Relaxed structures: Rh2NiInB

In Rh2NiInB, every Ni atom was replaced by Cu or Pt. Each began in the structure of Rh2NiInB, and the atoms and the lattice relaxed within its symmetry.

Rh2NiInB (P4/mmm), relaxed in OFR2 (VASP):
{"group": "P4/mmm", "cell": {"a": 4.099, "c": 3.881}, "sites": [["B", "1b", 0, 0, 0.5], ["In", "1c", 0.5, 0.5, 0], ["Ni", "1a", 0, 0, 0], ["Rh", "2e", 0, 0.5, 0.5]]}

Rh2CuInB (P4/mmm), relaxed in PBEsol (our DFT code):
{"group": "P4/mmm", "cell": {"a": 4.083, "c": 3.99}, "sites": [["B", "1b", 0, 0, 0.5], ["Cu", "1a", 0, 0, 0], ["In", "1c", 0.5, 0.5, 0], ["Rh", "2e", 0, 0.5, 0.5]]}

Rh2CuInB (P4/mmm), relaxed in r2SCAN+rVV10 (our DFT code):
{"group": "P4/mmm", "cell": {"a": 4.091, "c": 3.991}, "sites": [["B", "1b", 0, 0, 0.5], ["Cu", "1a", 0, 0, 0], ["In", "1c", 0.5, 0.5, 0], ["Rh", "2e", 0, 0.5, 0.5]]}

Rh2CuInB (P4/mmm), relaxed in OFR2 (VASP):
{"group": "P4/mmm", "cell": {"a": 4.093, "c": 3.997}, "sites": [["B", "1b", 0, 0, 0.5], ["Cu", "1a", 0, 0, 0], ["In", "1c", 0.5, 0.5, 0], ["Rh", "2e", 0, 0.5, 0.5]]}

Rh2PtInB (P4/mmm), relaxed in PBEsol (our DFT code):
{"group": "P4/mmm", "cell": {"a": 4.122, "c": 4.13}, "sites": [["B", "1b", 0, 0, 0.5], ["In", "1c", 0.5, 0.5, 0], ["Pt", "1a", 0, 0, 0], ["Rh", "2e", 0, 0.5, 0.5]]}

Rh2PtInB (P4/mmm), relaxed in r2SCAN+rVV10 (our DFT code):
{"group": "P4/mmm", "cell": {"a": 4.128, "c": 4.134}, "sites": [["B", "1b", 0, 0, 0.5], ["In", "1c", 0.5, 0.5, 0], ["Pt", "1a", 0, 0, 0], ["Rh", "2e", 0, 0.5, 0.5]]}

Rh2PtInB (P4/mmm), relaxed in OFR2 (VASP):
{"group": "P4/mmm", "cell": {"a": 4.13, "c": 4.143}, "sites": [["B", "1b", 0, 0, 0.5], ["In", "1c", 0.5, 0.5, 0], ["Pt", "1a", 0, 0, 0], ["Rh", "2e", 0, 0.5, 0.5]]}

Rh2PtInB (P4/mmm), held on the lattice of Rh2NiInB, relaxed in r2SCAN (our DFT code):
{"group": "P4/mmm", "cell": {"a": 4.109, "c": 3.887}, "sites": [["B", "1b", 0, 0, 0.5], ["In", "1c", 0.5, 0.5, 0], ["Pt", "1a", 0, 0, 0], ["Rh", "2e", 0, 0.5, 0.5]]}

Rh2PtInB (P4/mmm), held on the lattice of Rh2NiInB, relaxed in PBEsol (our DFT code):
{"group": "P4/mmm", "cell": {"a": 4.088, "c": 3.877}, "sites": [["B", "1b", 0, 0, 0.5], ["In", "1c", 0.5, 0.5, 0], ["Pt", "1a", 0, 0, 0], ["Rh", "2e", 0, 0.5, 0.5]]}

Rh2PtInB (P4/mmm), held on the lattice of Rh2NiInB, relaxed in r2SCAN+rVV10 (our DFT code):
{"group": "P4/mmm", "cell": {"a": 4.097, "c": 3.872}, "sites": [["B", "1b", 0, 0, 0.5], ["In", "1c", 0.5, 0.5, 0], ["Pt", "1a", 0, 0, 0], ["Rh", "2e", 0, 0.5, 0.5]]}

Rh2PtInB (P4/mmm), held on the lattice of Rh2NiInB, relaxed in OFR2 (VASP):
{"group": "P4/mmm", "cell": {"a": 4.099, "c": 3.881}, "sites": [["B", "1b", 0, 0, 0.5], ["In", "1c", 0.5, 0.5, 0], ["Pt", "1a", 0, 0, 0], ["Rh", "2e", 0, 0.5, 0.5]]}
